Magnetic moments of Na2AgNiF6 (P21/c)

The starting structure is that of Na2LiAlF6 (P21/c), with Al replaced by Ni, and Li replaced by Ag.

Method
VASP relaxed the atoms and the lattice in PBE+U, with PBE PAW potentials (F, Na_pv, Ni_pv, Ag), a 520 eV cutoff, Gaussian smearing of 0.05 eV, U = 6.2 eV on Ni d and 5×4×3 k-points along the computed cell's own vectors. r2SCAN was run once at that geometry, with no U, from the same starting spins. The spins are collinear and spin–orbit coupling is left out, so no moment has an orbital part. An atom's moment is the part within a sphere round it, so the atoms' moments needn't add up to the cell's. In a test, such moments on V to Ni lay typically 0.2 to 0.4 μB from measured ordered moments. In a test, a search of spin orders like the one below ended with antiparallel spins for three in four known antiferromagnets, and with parallel ones for seven in eight ferromagnets.

Computing times, on virtual CPUs of a shared server
Method | k-points | Work | Runs | Total CPU time
PBE+U (VASP) | 5×4×3 | 1 cell of 20 atoms, relaxed | 6 | 4.7 h
r2SCAN (VASP) | 5×4×3 | 1 cell of 20 atoms, fixed geometry | 1 | 2.7 h
A total includes any relaxation, mostly from another method's geometry, and further runs for band edges, spin states, other properties or references, whose cells and meshes can differ.

The PBE+U formation energy is against the pure elements, each relaxed by the same method but with no U on Ni. It includes the fitted corrections of Wang et al. (2021) that the Materials Project uses: −0.462 eV for each F and −2.541 eV for each Ni. In a test on known compounds, such values lay typically 0.05 eV per atom from measured enthalpies, and over 0.18 in one case of ten. It doesn't show whether the crystal is stable against other compounds.

Structure
The crystal is monoclinic, P21/c (No. 14), with a = 5.430 Å, b = 5.690 Å, c = 10.121 Å, β = 122.2°. These and the sites are of the conventional cell, and the computed one has 20 atoms.

Element | Site | Position | Spin moment in PBE+U (μB) | Spin moment in r2SCAN (μB)
F | 4e | 0.4142, 0.4350, 0.2876 | 0.01 | 0.04
F | 4e | 0.1435, 0.3045, 0.4414 | −0.08 | 0.04
F | 4e | 0.7724, 0.2885, 0.0810 | −0.07 | 0.05
Na | 4e | 0.2240, 0.0582, 0.2435 | 0.00 | 0.00
Ni | 2b | 1/2, 0, 0 | 1.79 | 1.73
Ag | 2c | 0, 0, 1/2 | −0.52 | 0.12

Results
Net spin moment of the 20-atom cell: PBE+U gives 2.00 μB, r2SCAN gives 4.27 μB
Formation energy: PBE+U gives −2.335 eV/atom
Volume: PBE+U gives 13.24 Å³ per atom

In PBE+U the state given has antiparallel spins that don't cancel, and a gap at the computed k-points. Its spins started with sizes of 3 μB on Ni. The crystal was first relaxed from a start with parallel spins, and one other pattern of signs was then tried at that geometry. The first state is the one given. The other had antiparallel spins that cancel, and lay 2 meV per atom of Ni above it. So small a difference leaves the true order open. The relaxation kept the symmetry of the atoms and their starting spins. Any distortions of under 0.02 Å were then averaged out. r2SCAN reached another spin state than PBE+U did.